Relaxed structures: Fe2CoPd

In Fe2CoPd, every Pd atom was replaced by Ni, Cu or Pt. Each began in the structure of Fe2CoPd, and the atoms and the lattice relaxed within its symmetry.

Fe2CoCu (Pmmm), held on the lattice of Fe2CoPd, spin-polarized, relaxed in PBEsol (VASP):
{"group": "Pmmm", "cell": {"a": 2.657, "b": 3.406, "c": 5.337}, "sites": [["Co", "1f", 0.5, 0.5, 0], ["Cu", "1h", 0.5, 0.5, 0.5], ["Fe", "2q", 0, 0, 0.2374]]}
